Relaxed structures: Ca3V2O8

In Ca3V2O8, one V atom in 8 was replaced by Zr, Ta or W. All runs used one cell of 52 atoms, in which the atoms and the lattice relaxed.

Ca3V2O8 (C2/m), relaxed in r2SCAN:
{"group": "C2/m", "cell": {"a": 9.828, "b": 5.497, "c": 6.834, "beta": 114.33}, "sites": [["Ca", "2a", 0, 0, 0], ["Ca", "4i", 0.1759, 0, 0.585], ["O", "4i", 0.1819, 0.5, 0.0616], ["O", "4i", 0.2425, 0.5, 0.6947], ["O", "8j", 0.0017, 0.2406, 0.7054], ["V", "4i", 0.1058, 0.5, 0.7923]]}

Zr substituting for V in Ca3V2O8 (C2/m), 1 in 8, spin-polarized, relaxed in r2SCAN:
52
Lattice="-3.0289 5.566 6.059 -3.0289 -5.566 6.059 10.0652 0 0.4851" pbc="T T T"
Ca -0.018 0 0.068
O 6.591 0 0.78
Zr 3.356 0 1.465
O 4.202 -1.638 2.035
O 1.482 0 2.008
O 4.202 1.638 2.035
O 8.977 -1.346 2.244
O 8.977 1.346 2.244
Ca 7.074 0 2.968
Ca -0.079 0 3.606
Ca 4.983 -2.861 3.853
Ca 4.983 2.861 3.853
O 0.345 -2.867 4.318
O 0.345 2.867 4.318
O -2.037 -1.371 4.379
O -2.037 1.371 4.379
O 2.985 -1.415 4.475
O 2.985 1.415 4.475
O 5.405 0 4.599
V -1.293 -2.845 4.878
V -1.293 2.845 4.878
V 3.739 0 5.077
O 0.489 0 5.782
O 5.27 -2.75 6.076
O 5.27 2.75 6.076
Ca 2.136 -2.619 6.362
Ca 2.136 2.619 6.362
Ca 6.999 0 6.494
O -1.323 -2.965 6.554
O -1.323 2.965 6.554
O 3.562 0 6.749
V 0.284 0 7.453
V 5.279 -2.742 7.746
V 5.279 2.742 7.746
O -1.387 0 7.936
O 1.036 -1.386 8.085
O 1.036 1.386 8.085
O 6.129 -1.341 8.245
O 6.129 1.341 8.245
O 3.664 -2.567 8.333
O 3.664 2.567 8.333
Ca -0.958 -2.719 8.771
Ca -0.958 2.719 8.771
Ca 3.961 0 8.985
Ca -3.142 0 9.486
O -5.127 -1.331 10.334
O -5.127 1.331 10.334
O -0.055 -1.456 10.647
O -0.055 1.456 10.647
O 2.311 0 10.688
V 0.655 0 11.221
O -2.484 0 11.588

Zr substituting for V in Ca3V2O8 (C2/m), 1 in 8, spin-polarized, relaxed in PBEsol:
52
Lattice="-3.0131 5.5492 6.0158 -3.0131 -5.5492 6.0158 10.0236 0 0.4872" pbc="T T T"
Ca -0.023 0 0.058
O 6.536 0 0.79
Zr 3.34 0 1.438
O 1.451 0 1.944
O 4.145 -1.662 2.05
O 4.145 1.662 2.05
O 8.937 -1.336 2.228
O 8.937 1.336 2.228
Ca 7.065 0 2.956
Ca -0.075 0 3.563
Ca 4.976 -2.864 3.823
Ca 4.976 2.864 3.823
O 0.354 -2.8 4.284
O -2.046 -1.35 4.333
O -2.046 1.35 4.333
O 0.354 2.8 4.284
O 2.968 -1.418 4.456
O 5.389 0 4.546
O 2.968 1.418 4.456
V -1.285 -2.812 4.842
V -1.285 2.812 4.842
V 3.735 0 5.048
O 0.48 0 5.728
O 5.309 -2.712 6.019
O 5.309 2.712 6.019
Ca 2.071 -2.651 6.286
Ca 2.071 2.651 6.286
O -1.313 -2.894 6.518
Ca 6.943 0 6.461
O -1.313 2.894 6.518
O 3.6 0 6.722
V 0.282 0 7.399
V 5.266 -2.725 7.69
V 5.266 2.725 7.69
O -1.377 0 7.905
O 1.049 -1.382 8.025
O 1.049 1.382 8.025
O 3.637 -2.564 8.243
O 6.105 -1.328 8.229
O 6.105 1.328 8.229
O 3.637 2.564 8.243
Ca -0.942 -2.699 8.714
Ca -0.942 2.699 8.714
Ca 3.989 0 8.941
Ca -3.105 0 9.493
O -5.095 -1.33 10.275
O -5.095 1.33 10.275
O -0.04 -1.462 10.561
O 2.314 0 10.632
O -0.04 1.462 10.561
V 0.652 0 11.146
O -2.437 0 11.554

Ta substituting for V in Ca3V2O8 (C2/m), 1 in 8, relaxed in r2SCAN:
52
Lattice="-3.0366 5.544 6.0862 -3.0366 -5.544 6.0862 9.9462 0 0.4157" pbc="T T T"
Ca 9.902 0 0.426
O 6.54 0 0.706
Ta 3.307 0 1.402
O 4.121 -1.55 2.001
O 1.525 0 1.959
O 4.121 1.55 2.001
O 8.927 -1.333 2.195
O 8.927 1.333 2.195
Ca 6.971 0 2.908
Ca -0.064 0 3.626
Ca 4.927 -2.816 3.833
Ca 4.927 2.816 3.833
O 0.298 -2.742 4.295
O 0.298 2.742 4.295
O -2.1 -1.343 4.362
O -2.1 1.343 4.362
O 2.887 -1.421 4.469
O 5.289 0 4.539
O 2.887 1.421 4.469
V -1.327 -2.788 4.878
V -1.327 2.788 4.878
V 3.64 0 5.058
O 0.409 0 5.823
O 5.249 -2.747 6.047
O 5.249 2.747 6.047
Ca 1.968 -2.663 6.302
Ca 1.968 2.663 6.302
Ca 6.857 0 6.481
O -1.338 -2.854 6.558
O -1.338 2.854 6.558
O 3.53 0 6.734
V 0.244 0 7.495
V 5.195 -2.746 7.721
V 5.195 2.746 7.721
O -1.41 0 8.017
O 0.996 -1.405 8.1
O 0.996 1.405 8.1
O 3.565 -2.64 8.277
O 6.007 -1.338 8.267
O 6.007 1.338 8.267
O 3.565 2.64 8.277
Ca -1.047 -2.696 8.778
Ca -1.047 2.696 8.778
Ca 3.882 0 8.961
Ca -3.128 0 9.647
O -5.145 -1.34 10.385
O -5.145 1.34 10.385
O -0.157 -1.446 10.63
O -0.157 1.446 10.63
O 2.22 0 10.67
V 0.566 0 11.204
O -2.652 0 11.769

W substituting for V in Ca3V2O8 (C2/m), 1 in 8, spin-polarized, relaxed in r2SCAN:
52
Lattice="-3.0518 5.5187 6.0705 -3.0518 -5.5187 6.0705 10.0301 0 0.4304" pbc="T T T"
O 7.076 0 0.712
W 3.319 0 1.355
O 1.687 0 2.106
O 9.09 -1.345 2.297
O 9.09 1.345 2.297
Ca 7.076 0 2.951
Ca -0.075 0 3.676
Ca 4.993 -2.778 3.839
Ca 4.993 2.778 3.839
O 0.293 -2.768 4.358
O 3.047 -1.533 4.352
O -2.068 -1.339 4.402
O -2.068 1.339 4.402
O 3.047 1.533 4.352
O 0.293 2.768 4.358
O 5.418 0 4.486
V -1.344 -2.809 4.923
V -1.344 2.809 4.923
V 3.701 0 4.98
O 0.414 0 5.874
O 5.422 -2.891 6.045
O 5.422 2.891 6.045
Ca 2.046 -2.413 6.263
Ca 2.046 2.413 6.263
Ca 6.901 0 6.429
O -1.372 -2.892 6.602
O -1.372 2.892 6.602
O 3.23 0 6.676
V 0.214 0 7.549
V 5.28 -2.786 7.714
V 5.28 2.786 7.714
O 1.196 -4.069 7.88
O 1.196 4.069 7.88
O -1.441 0 8.051
O 3.626 -2.691 8.223
O 0.918 -1.437 8.159
O 6.013 -1.314 8.204
O 6.013 1.314 8.204
O 0.918 1.437 8.159
O 3.626 2.691 8.223
Ca -1.091 -2.641 8.839
Ca 3.904 0 8.812
Ca -1.091 2.641 8.839
Ca -3.255 0 9.579
O -5.199 -1.338 10.345
O -5.199 1.338 10.345
O 2.217 0 10.436
O -0.209 -1.409 10.773
O -0.209 1.409 10.773
V 0.642 0 11.202
O -2.912 0 11.755
Ca 3.566 0 12.439
